Ta2Ni4Al5Ge (I4/mmm)

Ta2Ni4Al5Ge was derived from TaNi2Al3 (P4/mmm) by replacing 16.7% of the Al by Ge in an ordered pattern.

r2SCAN: meta-GGA DFT, gave the structure
HSE06: hybrid DFT, relaxed for itself
PBEsol: plane-wave DFT, relaxed for itself
SevenNet-0: machine-learned potential, relaxed for itself

Computing times, on virtual CPUs of a shared AMD EPYC server
Method | k-points | One run
r2SCAN | 8×8×8 | 74 s on 1 CPU
PBEsol | 8×8×8 | 54 s on 1 CPU
HSE06 | 8×8×8 | 94 s on 16 CPUs
SevenNet-0 | n/a | under 1 s on 1 CPU
One run is the wall time to compute the 12-atom cell from scratch, at fixed geometry with those k-points, plus any analysis of its bands, orbitals and charges, which differs between methods.

The properties listed below are for a state with no moment on Ni. HSE06 tends to make a metal's bands too wide and its moments too large, so a GGA is often nearer to measurement. The density of states is a broadened average over interpolated bands, and can be 20% or more from the value at the Fermi level itself.

data_Ta2Ni4Al5Ge
_symmetry_space_group_name_H-M 'I4/mmm'
_symmetry_Int_Tables_number 139
_cell_length_a 4
_cell_length_b 4
_cell_length_c 20.03
_cell_angle_alpha 90
_cell_angle_beta 90
_cell_angle_gamma 90
loop_
_atom_site_label
_atom_site_fract_x
_atom_site_fract_y
_atom_site_fract_z
Ge1 0 0 0.5
Al1 0 0 0
Al2 0 0 0.3527
Al3 0 0 0.1464
Ni1 0 0.5 0.0724
Ta1 0 0.5 0.25

Property | r2SCAN | HSE06 | PBEsol | SevenNet-0
Formation energy (eV/atom) | −0.455 | −0.516 | −0.457 | −0.495
Volume per atom (Å³) | 13.35 | 13.36 | 13.28 | 13.81
Bulk modulus (GPa) | n/a | n/a | 172 | 193
Density of states within 0.4 eV of E_F (states/eV per atom) | 0.33 | 0.23 | 0.35 | n/a
Shear modulus (GPa) | n/a | n/a | 78 | 31
Debye temperature from elasticity (K) | n/a | n/a | 428 | 275

It has no band gap in r2SCAN, and the states at the Fermi level are mainly Ni d, Ta d and Al p. It has none in HSE06 either.

At 0 K, r2SCAN finds no imaginary vibration at the zone centre.